Relaxed structures: Ca20InHg11

A second In atom was put on Hg sites at different distances from the first, in In-doped Ca5Hg3. All runs used one cell of 32 atoms, in which the atoms and the lattice relaxed.

Ca20InHg11 (Cmm2), relaxed in r2SCAN:
{"group": "Cmm2", "cell": {"a": 11.541, "b": 15.053, "c": 11.396}, "sites": [["Ca", "4d", 0.2477, 0, 0.9993], ["Ca", "4d", 0.2498, 0.5, 0.5002], ["Ca", "4e", 0, 0.1479, 0.9167], ["Ca", "4e", 0, 0.1481, 0.582], ["Ca", "4e", 0, 0.352, 0.0841], ["Ca", "4e", 0, 0.3532, 0.4173], ["Ca", "8f", 0.1666, 0.1477, 0.2504], ["Ca", "8f", 0.1683, 0.3521, 0.7501], ["Hg", "2a", 0, 0, 0.1182], ["Hg", "2a", 0, 0, 0.383], ["Hg", "2b", 0, 0.5, 0.6187], ["Hg", "4c", 0.25, 0.25, 0.0022], ["Hg", "4c", 0.25, 0.25, 0.4997], ["Hg", "4d", 0.1302, 0, 0.7485], ["Hg", "4d", 0.1323, 0.5, 0.2491], ["In", "2b", 0, 0.5, 0.8796]]}

Ca20InHg11 (Cmm2), relaxed in PBEsol:
{"group": "Cmm2", "cell": {"a": 11.431, "b": 14.836, "c": 11.295}, "sites": [["Ca", "4d", 0.2479, 0, 0.9995], ["Ca", "4d", 0.2496, 0.5, 0.5001], ["Ca", "4e", 0, 0.1482, 0.5826], ["Ca", "4e", 0, 0.1483, 0.916], ["Ca", "4e", 0, 0.3513, 0.0848], ["Ca", "4e", 0, 0.3529, 0.4169], ["Ca", "8f", 0.1662, 0.1479, 0.2505], ["Ca", "8f", 0.1677, 0.3516, 0.7499], ["Hg", "2a", 0, 0, 0.118], ["Hg", "2a", 0, 0, 0.3828], ["Hg", "2b", 0, 0.5, 0.619], ["Hg", "4c", 0.25, 0.25, 0.0019], ["Hg", "4c", 0.25, 0.25, 0.4997], ["Hg", "4d", 0.1307, 0, 0.7489], ["Hg", "4d", 0.1321, 0.5, 0.249], ["In", "2b", 0, 0.5, 0.88]]}

Ca10InHg5 (Cmmm), close pair, relaxed in r2SCAN:
{"group": "Cmmm", "cell": {"a": 11.674, "b": 14.835, "c": 11.494}, "sites": [["Ca", "8n", 0, 0.1484, 0.3333], ["Ca", "8n", 0, 0.3544, 0.1652], ["Ca", "8o", 0.2478, 0, 0.2506], ["Ca", "8p", 0.1656, 0.1473, 0], ["Ca", "8q", 0.1695, 0.3527, 0.5], ["Hg", "4g", 0.1339, 0.5, 0], ["Hg", "4h", 0.1289, 0, 0.5], ["Hg", "4k", 0, 0, 0.1329], ["Hg", "8m", 0.25, 0.25, 0.2476], ["In", "4l", 0, 0.5, 0.372]]}

Ca10InHg5 (Cmmm), close pair, relaxed in PBEsol:
{"group": "Cmmm", "cell": {"a": 11.538, "b": 14.661, "c": 11.381}, "sites": [["Ca", "8n", 0, 0.1486, 0.3338], ["Ca", "8n", 0, 0.3533, 0.1649], ["Ca", "8o", 0.2483, 0, 0.2503], ["Ca", "8p", 0.1655, 0.1474, 0], ["Ca", "8q", 0.1688, 0.3519, 0.5], ["Hg", "4g", 0.1329, 0.5, 0], ["Hg", "4h", 0.1297, 0, 0.5], ["Hg", "4k", 0, 0, 0.1328], ["Hg", "8m", 0.25, 0.25, 0.248], ["In", "4l", 0, 0.5, 0.3717]]}

Ca10InHg5 (Cm), middle pair, relaxed in r2SCAN:
{"group": "Cm", "cell": {"a": 11.596, "b": 14.897, "c": 11.523, "beta": 90.19}, "sites": [["Ca", "2a", 0.0006, 0.5, 0.5006], ["Ca", "2a", 0.0012, 0, 0.0023], ["Ca", "2a", 0.4982, 0.5, 0.4979], ["Ca", "2a", 0.4987, 0, 0.0004], ["Ca", "4b", 0.0821, 0.3524, 0.2502], ["Ca", "4b", 0.0837, 0.1472, 0.7494], ["Ca", "4b", 0.2498, 0.1469, 0.4169], ["Ca", "4b", 0.25, 0.1469, 0.0847], ["Ca", "4b", 0.2506, 0.3529, 0.5815], ["Ca", "4b", 0.2511, 0.3512, 0.9167], ["Ca", "4b", 0.4169, 0.1456, 0.7496], ["Ca", "4b", 0.4172, 0.3518, 0.25], ["Hg", "2a", 0.1186, 0, 0.2518], ["Hg", "2a", 0.1205, 0.5, 0.7514], ["Hg", "2a", 0.2478, 0.5, 0.3794], ["Hg", "2a", 0.2489, 0, 0.8827], ["Hg", "2a", 0.2491, 0, 0.6168], ["Hg", "2a", 0.3816, 0, 0.2511], ["Hg", "4b", 0.0006, 0.2523, 0.4993], ["Hg", "4b", 0.0008, 0.2525, 0.9989], ["In", "2a", 0.25, 0.5, 0.1209], ["In", "2a", 0.3794, 0.5, 0.7505]]}

Ca10InHg5 (Cm), middle pair, relaxed in PBEsol:
{"group": "Cm", "cell": {"a": 11.449, "b": 14.801, "c": 11.368, "beta": 90.04}, "sites": [["Ca", "2a", 0.0009, 0.5, 0.5007], ["Ca", "2a", 0.0015, 0, 0.0022], ["Ca", "2a", 0.4983, 0.5, 0.4981], ["Ca", "2a", 0.4986, 0, 0.9998], ["Ca", "4b", 0.0826, 0.3517, 0.2502], ["Ca", "4b", 0.0837, 0.148, 0.7494], ["Ca", "4b", 0.25, 0.1472, 0.4168], ["Ca", "4b", 0.2501, 0.1473, 0.0848], ["Ca", "4b", 0.2503, 0.3518, 0.5818], ["Ca", "4b", 0.2506, 0.3499, 0.9165], ["Ca", "4b", 0.4168, 0.1464, 0.7494], ["Ca", "4b", 0.417, 0.3511, 0.2501], ["Hg", "2a", 0.1187, 0, 0.2514], ["Hg", "2a", 0.1205, 0.5, 0.7512], ["Hg", "2a", 0.2486, 0.5, 0.3797], ["Hg", "2a", 0.2487, 0, 0.6173], ["Hg", "2a", 0.2489, 0, 0.8821], ["Hg", "2a", 0.382, 0, 0.2509], ["Hg", "4b", 0.0005, 0.2517, 0.4994], ["Hg", "4b", 0.0006, 0.2518, 0.9992], ["In", "2a", 0.2498, 0.5, 0.1203], ["In", "2a", 0.3789, 0.5, 0.7512]]}

Ca10InHg5 (Cmme), far pair, relaxed in r2SCAN:
{"group": "Cmme", "cell": {"a": 11.613, "b": 15.136, "c": 11.337}, "sites": [["Ca", "4e", 0.25, 0.25, 0], ["Ca", "4f", 0.25, 0.25, 0.5], ["Ca", "8m", 0, 0.1017, 0.0837], ["Ca", "8m", 0, 0.1028, 0.4185], ["Ca", "16o", 0.1682, 0.1019, 0.7498], ["Hg", "4a", 0.25, 0, 0], ["Hg", "4b", 0.25, 0, 0.5], ["Hg", "4g", 0, 0.25, 0.6179], ["Hg", "8n", 0.1302, 0.25, 0.2504], ["In", "4g", 0, 0.25, 0.879]]}

Ca10InHg5 (Cmme), far pair, relaxed in PBEsol:
{"group": "Cmme", "cell": {"a": 11.484, "b": 14.938, "c": 11.235}, "sites": [["Ca", "4e", 0.25, 0.25, 0], ["Ca", "4f", 0.25, 0.25, 0.5], ["Ca", "8m", 0, 0.1009, 0.0845], ["Ca", "8m", 0, 0.1026, 0.4181], ["Ca", "16o", 0.1678, 0.1015, 0.7496], ["Hg", "4a", 0.25, 0, 0], ["Hg", "4b", 0.25, 0, 0.5], ["Hg", "4g", 0, 0.25, 0.6184], ["Hg", "8n", 0.1304, 0.25, 0.25], ["In", "4g", 0, 0.25, 0.8796]]}
